Relaxed structures: Mo2ReS5Se

Shear strain was applied to Mo2ReS5Se between [1-100] and [0001]. The strain is the decrease of the right angle between them, in hundredths of a radian. Indices refer to the conventional cell of the ordered crystal (P3m1). Only the atoms relaxed in the strained cells.

Mo2ReS5Se (P3m1), +1.8% shear strain between [1-100] and [0001], spin-polarized, relaxed in PBE+D3(BJ) (GPAW):
{"group": "Cm", "cell": {"a": 5.524, "b": 3.189, "c": 17.935, "beta": 91.03}, "sites": [["Mo", "2a", 0.0008, 0, 0.0054], ["Mo", "2a", 0.3332, 0, 0.3355], ["Re", "2a", 0.1663, 0.5, 0.6634], ["S", "2a", 0.0039, 0, 0.748], ["S", "2a", 0.1619, 0.5, 0.2488], ["S", "2a", 0.1711, 0.5, 0.422], ["S", "2a", 0.3387, 0, 0.0911], ["S", "2a", 0.495, 0.5, 0.5784], ["Se", "2a", 0.329, 0, 0.9095]]}

Mo2ReS5Se (P3m1), +3.6% shear strain between [1-100] and [0001], spin-polarized, relaxed in PBE+D3(BJ) (GPAW):
{"group": "Cm", "cell": {"a": 5.524, "b": 3.189, "c": 17.937, "beta": 92.06}, "sites": [["Mo", "2a", 0.001, 0, 0.0055], ["Mo", "2a", 0.3329, 0, 0.3355], ["Re", "2a", 0.1667, 0.5, 0.6633], ["S", "2a", 0.0086, 0, 0.7479], ["S", "2a", 0.1571, 0.5, 0.2488], ["S", "2a", 0.1753, 0.5, 0.4219], ["S", "2a", 0.3433, 0, 0.0912], ["S", "2a", 0.491, 0.5, 0.5783], ["Se", "2a", 0.3241, 0, 0.9096]]}

Mo2ReS5Se (P3m1), +5.4% shear strain between [1-100] and [0001], spin-polarized, relaxed in PBE+D3(BJ) (GPAW):
{"group": "Cm", "cell": {"a": 5.526, "b": 3.189, "c": 17.94, "beta": 93.09}, "sites": [["Mo", "2a", 0.0015, 0, 0.0054], ["Mo", "2a", 0.3326, 0, 0.3356], ["Re", "2a", 0.1668, 0.5, 0.6633], ["S", "2a", 0.0129, 0, 0.7479], ["S", "2a", 0.1523, 0.5, 0.2489], ["S", "2a", 0.1794, 0.5, 0.422], ["S", "2a", 0.3483, 0, 0.0911], ["S", "2a", 0.4866, 0.5, 0.5783], ["Se", "2a", 0.3197, 0, 0.9095]]}
